NaScFe2O4 (P4/mmm)

The starting structure is that of SrFeO2 (P4/mmm), with Sr replaced by equal parts of Na and Sc in one ordered arrangement.

Structure relaxed by PBE in the program VASP. Also run on that structure: r2SCAN (VASP). Relaxed separately: the machine-learned potential PET-OMat-S.

Computing times, on virtual CPUs of a shared server
Method | k-points | One run
PBE (VASP) | 9×9×6 | 3.2 min on 2 CPUs
r2SCAN (VASP) | 9×9×6 | 4.6 min on 4 CPUs
PET-OMat-S | n/a | under 1 s on 1 CPU
One run is the wall time to compute the 8-atom cell from scratch, at fixed geometry with those k-points, plus any analysis of its bands, orbitals and charges, which differs between methods.

A machine-learned potential finds that this structure, once disturbed, distorts and gains at least 76 meV per atom. The density of states is a broadened average over interpolated bands, and can be 20% or more from the value at the Fermi level itself. PBE often misses the gap of magnetic compounds like this one. Bulk NaScFe2O4 was computed with parallel spins. At its relaxed geometry under PBE, one antiparallel start ends about 490 meV per magnetic atom higher, and no other order was tried.

The crystal is tetragonal (P4/mmm). Its primitive cell in POSCAR format:
NaScFe2O4
1.0
3.7949 0 0
0 3.7949 0
0 0 6.2962
O Na Sc Fe
4 1 1 2
Direct
0.5 0 0.7829
0 0.5 0.7829
0.5 0 0.2171
0 0.5 0.2171
0.5 0.5 0.5
0.5 0.5 0
0 0 0.7955
0 0 0.2045

Formation energy (eV/atom): PBE gives −1.817
Spin moment per atom (μB): PBE gives 0.74, r2SCAN gives 0.87
Volume per atom (Å³): PBE gives 11.33, PET-OMat-S gives 12.06
Bulk modulus (GPa): PET-OMat-S gives 95
Density of states at E_F (states/eV per atom): PBE gives 0.51, r2SCAN gives 0.28

It has no band gap in PBE, and the states at the Fermi level are mainly Fe d.

At 0 K, PET-OMat-S finds it unstable, with imaginary vibration at the zone centre (down to 168i cm⁻¹).